Relaxed structures: VAl3

Biaxial strain was applied to VAl3 in the (001) plane. Positive strain is tensile. The atoms and the rest of the lattice relaxed, so that the only stress is the imposed one.

VAl3 (I4/mmm), relaxed in PW91 (SIESTA):
{"group": "I4/mmm", "cell": {"a": 3.778, "c": 8.315}, "sites": [["Al", "2b", 0, 0, 0.5], ["Al", "4d", 0, 0.5, 0.25], ["V", "2a", 0, 0, 0]]}

VAl3 (I4/mmm), +1% biaxial strain in the (001) plane, relaxed in r2SCAN (our DFT code):
{"group": "I4/mmm", "cell": {"a": 3.782, "c": 8.21}, "sites": [["Al", "2b", 0, 0, 0.5], ["Al", "4d", 0, 0.5, 0.25], ["V", "2a", 0, 0, 0]]}

VAl3 (I4/mmm), +1% biaxial strain in the (001) plane, relaxed in PBEsol (our DFT code):
{"group": "I4/mmm", "cell": {"a": 3.776, "c": 8.217}, "sites": [["Al", "2b", 0, 0, 0.5], ["Al", "4d", 0, 0.5, 0.25], ["V", "2a", 0, 0, 0]]}

VAl3 (I4/mmm), +1% biaxial strain in the (001) plane, relaxed in PW91 (SIESTA):
{"group": "I4/mmm", "cell": {"a": 3.816, "c": 8.284}, "sites": [["Al", "2b", 0, 0, 0.5], ["Al", "4d", 0, 0.5, 0.25], ["V", "2a", 0, 0, 0]]}

VAl3 (I4/mmm), +2% biaxial strain in the (001) plane, relaxed in r2SCAN (our DFT code):
{"group": "I4/mmm", "cell": {"a": 3.819, "c": 8.179}, "sites": [["Al", "2b", 0, 0, 0.5], ["Al", "4d", 0, 0.5, 0.25], ["V", "2a", 0, 0, 0]]}

VAl3 (I4/mmm), +2% biaxial strain in the (001) plane, relaxed in PBEsol (our DFT code):
{"group": "I4/mmm", "cell": {"a": 3.813, "c": 8.186}, "sites": [["Al", "2b", 0, 0, 0.5], ["Al", "4d", 0, 0.5, 0.25], ["V", "2a", 0, 0, 0]]}

VAl3 (I4/mmm), +2% biaxial strain in the (001) plane, relaxed in PW91 (SIESTA):
{"group": "I4/mmm", "cell": {"a": 3.854, "c": 8.253}, "sites": [["Al", "2b", 0, 0, 0.5], ["Al", "4d", 0, 0.5, 0.25], ["V", "2a", 0, 0, 0]]}

VAl3 (I4/mmm), +3% biaxial strain in the (001) plane, relaxed in r2SCAN (our DFT code):
{"group": "I4/mmm", "cell": {"a": 3.856, "c": 8.146}, "sites": [["Al", "2b", 0, 0, 0.5], ["Al", "4d", 0, 0.5, 0.25], ["V", "2a", 0, 0, 0]]}

VAl3 (I4/mmm), +3% biaxial strain in the (001) plane, relaxed in PBEsol (our DFT code):
{"group": "I4/mmm", "cell": {"a": 3.85, "c": 8.155}, "sites": [["Al", "2b", 0, 0, 0.5], ["Al", "4d", 0, 0.5, 0.25], ["V", "2a", 0, 0, 0]]}

VAl3 (I4/mmm), +3% biaxial strain in the (001) plane, relaxed in PW91 (SIESTA):
{"group": "I4/mmm", "cell": {"a": 3.891, "c": 8.221}, "sites": [["Al", "2b", 0, 0, 0.5], ["Al", "4d", 0, 0.5, 0.25], ["V", "2a", 0, 0, 0]]}

VAl3 (I4/mmm), +3% biaxial strain in the (001) plane, other dimensions held, relaxed in r2SCAN (our DFT code):
{"group": "I4/mmm", "cell": {"a": 3.856, "c": 8.241}, "sites": [["Al", "2b", 0, 0, 0.5], ["Al", "4d", 0, 0.5, 0.25], ["V", "2a", 0, 0, 0]]}

VAl3 (I4/mmm), +3% biaxial strain in the (001) plane, other dimensions held, relaxed in PBEsol (our DFT code):
{"group": "I4/mmm", "cell": {"a": 3.85, "c": 8.246}, "sites": [["Al", "2b", 0, 0, 0.5], ["Al", "4d", 0, 0.5, 0.25], ["V", "2a", 0, 0, 0]]}

VAl3 (I4/mmm), +3% biaxial strain in the (001) plane, other dimensions held, relaxed in PW91 (SIESTA):
{"group": "I4/mmm", "cell": {"a": 3.891, "c": 8.315}, "sites": [["Al", "2b", 0, 0, 0.5], ["Al", "4d", 0, 0.5, 0.25], ["V", "2a", 0, 0, 0]]}
